Relaxed structures: Mg5ZnGa6

In Mg5ZnGa6, one Mg atom in 15 (site 1 of 3) was replaced by Al or In. All runs used one cell of 36 atoms, in which the atoms and the lattice relaxed.

Mg5ZnGa6 (Immm), relaxed in HSE06:
{"group": "Immm", "cell": {"a": 4.233, "b": 8.221, "c": 12.744}, "sites": [["Ga", "4h", 0, 0.2526, 0.5], ["Ga", "8l", 0, 0.2496, 0.1655], ["Mg", "2a", 0, 0, 0], ["Mg", "4i", 0, 0, 0.3425], ["Mg", "4j", 0, 0.5, 0.3304], ["Zn", "2d", 0, 0.5, 0]]}

Al substituting for Mg (site 1 of 3) in Mg5ZnGa6 (Immm), 1 in 15, relaxed in r2SCAN:
{"group": "Immm", "cell": {"a": 8.077, "b": 12.606, "c": 12.631}, "sites": [["Al", "2a", 0, 0, 0], ["Ga", "4f", 0.248, 0.5, 0], ["Ga", "8m", 0.2487, 0, 0.1624], ["Ga", "8n", 0.2447, 0.1641, 0], ["Ga", "16o", 0.2494, 0.3331, 0.1658], ["Mg", "4g", 0, 0.3343, 0], ["Mg", "4i", 0, 0, 0.3423], ["Mg", "4j", 0, 0.5, 0.1705], ["Mg", "8l", 0, 0.1653, 0.1677], ["Mg", "8l", 0, 0.3321, 0.3442], ["Zn", "2b", 0, 0.5, 0.5], ["Zn", "4h", 0, 0.1643, 0.5]]}

Al substituting for Mg (site 1 of 3) in Mg5ZnGa6 (Immm), 1 in 15, relaxed in PBEsol:
{"group": "Immm", "cell": {"a": 8.063, "b": 12.611, "c": 12.634}, "sites": [["Al", "2a", 0, 0, 0], ["Ga", "4f", 0.2487, 0.5, 0], ["Ga", "8m", 0.2493, 0, 0.1623], ["Ga", "8n", 0.2456, 0.1643, 0], ["Ga", "16o", 0.2499, 0.167, 0.3348], ["Mg", "4g", 0, 0.3341, 0], ["Mg", "4i", 0, 0, 0.342], ["Mg", "4j", 0, 0.5, 0.1704], ["Mg", "8l", 0, 0.1653, 0.168], ["Mg", "8l", 0, 0.3323, 0.3436], ["Zn", "2b", 0, 0.5, 0.5], ["Zn", "4h", 0, 0.1648, 0.5]]}

Al substituting for Mg (site 1 of 3) in Mg5ZnGa6 (Immm), 1 in 15, relaxed in HSE06:
{"group": "Immm", "cell": {"a": 8.17, "b": 12.71, "c": 12.733}, "sites": [["Al", "2a", 0, 0, 0], ["Ga", "4f", 0.2482, 0.5, 0], ["Ga", "8m", 0.2486, 0, 0.163], ["Ga", "8n", 0.2452, 0.1642, 0], ["Ga", "16o", 0.2494, 0.3329, 0.1658], ["Mg", "4g", 0, 0.334, 0], ["Mg", "4i", 0, 0, 0.3413], ["Mg", "4j", 0, 0.5, 0.17], ["Mg", "8l", 0, 0.1653, 0.1678], ["Mg", "8l", 0, 0.3323, 0.3427], ["Zn", "2b", 0, 0.5, 0.5], ["Zn", "4h", 0, 0.1648, 0.5]]}

In substituting for Mg (site 1 of 3) in Mg5ZnGa6 (Immm), 1 in 15, relaxed in r2SCAN:
{"group": "Immm", "cell": {"a": 8.143, "b": 12.632, "c": 12.71}, "sites": [["Ga", "4f", 0.2491, 0.5, 0], ["Ga", "8m", 0.2448, 0.5, 0.3312], ["Ga", "8n", 0.2466, 0.3284, 0.5], ["Ga", "16o", 0.2497, 0.333, 0.166], ["In", "2a", 0, 0, 0], ["Mg", "4g", 0, 0.3334, 0], ["Mg", "4i", 0, 0, 0.3431], ["Mg", "4j", 0, 0.5, 0.1668], ["Mg", "8l", 0, 0.166, 0.1689], ["Mg", "8l", 0, 0.3328, 0.3422], ["Zn", "2b", 0, 0.5, 0.5], ["Zn", "4h", 0, 0.1646, 0.5]]}

In substituting for Mg (site 1 of 3) in Mg5ZnGa6 (Immm), 1 in 15, relaxed in PBEsol:
{"group": "Immm", "cell": {"a": 8.12, "b": 12.631, "c": 12.721}, "sites": [["Ga", "4f", 0.25, 0, 0.5], ["Ga", "8m", 0.2441, 0.5, 0.3323], ["Ga", "8n", 0.2458, 0.329, 0.5], ["Ga", "16o", 0.2496, 0.167, 0.3347], ["In", "2a", 0, 0, 0], ["Mg", "4g", 0, 0.3332, 0], ["Mg", "4i", 0, 0, 0.3424], ["Mg", "4j", 0, 0.5, 0.1668], ["Mg", "8l", 0, 0.1659, 0.1688], ["Mg", "8l", 0, 0.3326, 0.3415], ["Zn", "2b", 0, 0.5, 0.5], ["Zn", "4h", 0, 0.1645, 0.5]]}

In substituting for Mg (site 1 of 3) in Mg5ZnGa6 (Immm), 1 in 15, relaxed in HSE06:
{"group": "Immm", "cell": {"a": 8.231, "b": 12.735, "c": 12.825}, "sites": [["Ga", "4f", 0.2495, 0.5, 0], ["Ga", "8m", 0.2451, 0.5, 0.3313], ["Ga", "8n", 0.2466, 0.329, 0.5], ["Ga", "16o", 0.2497, 0.333, 0.1659], ["In", "2a", 0, 0, 0], ["Mg", "4g", 0, 0.3332, 0], ["Mg", "4i", 0, 0, 0.3415], ["Mg", "4j", 0, 0.5, 0.1666], ["Mg", "8l", 0, 0.1663, 0.169], ["Mg", "8l", 0, 0.3327, 0.341], ["Zn", "2b", 0, 0.5, 0.5], ["Zn", "4h", 0, 0.1643, 0.5]]}
